Relaxed structures: Al2CS

Films of Al2CS with (11-20) faces were cut to different thicknesses. Each has the bulk's composition, and bare surfaces. Indices refer to the conventional cell of the ordered crystal (R3m). The in-plane lattice was held at the bulk's, and all atoms relaxed.

Al2CS (R3m), relaxed in PBEsol (GPAW):
{"group": "R3m", "cell": {"a": 3.437, "c": 18.04}, "sites": [["Al", "3a", 0, 0, 0.0211], ["Al", "3a", 0, 0, 0.4801], ["C", "3a", 0, 0, 0.1268], ["S", "3a", 0, 0, 0.6219]]}

The (11-20) surface of Al2CS (R3m), 3.4 Å film, relaxed in PBEsol (GPAW):
8
Lattice="6.3322 -0.0007 0 -1.8649 5.6535 0 0 0 14.7161" pbc="T T F"
S 5.168 0.507 6.218
Al 3.083 0.224 7.005
C 0.62 4.066 7.098
Al -0.12 2.269 7.186
Al -1.053 5.095 7.53
C 1.552 1.239 7.618
Al 2.151 3.05 7.711
S 4.235 3.334 8.498

The (11-20) surface of Al2CS (R3m), 5.1 Å film, relaxed in PBEsol (GPAW):
12
Lattice="6.3322 -0.0007 0 -1.8649 5.6535 0 0 0 16.4322" pbc="T T F"
S 5.229 0.681 6.31
C 1.205 3.601 6.48
Al -0.484 2.847 6.604
Al 1.151 5.462 6.836
Al 0.191 0.15 8.216
C 2.031 0.815 8.216
Al 1.861 2.827 8.216
S 4.233 3.529 8.216
Al 1.151 5.462 9.597
Al -0.484 2.847 9.829
C 1.205 3.601 9.953
S 5.229 0.681 10.122

The (11-20) surface of Al2CS (R3m), 6.9 Å film, relaxed in PBEsol (GPAW):
16
Lattice="6.3322 -0.0007 0 -1.8649 5.6535 0 0 0 18.1484" pbc="T T F"
S 5.249 0.659 6.276
C 1.18 3.601 6.524
Al -0.493 2.826 6.608
Al 1.222 5.438 6.974
Al 0.276 0.145 8.095
Al 1.848 2.781 8.174
S 4.269 3.528 8.19
C 2.083 0.807 8.251
C 1.151 3.634 9.897
S 5.202 0.701 9.958
Al 0.916 5.608 9.975
Al -0.656 2.971 10.053
Al 2.155 2.612 11.174
Al 0.439 0 11.54
C 2.113 0.774 11.624
S 4.317 3.486 11.873
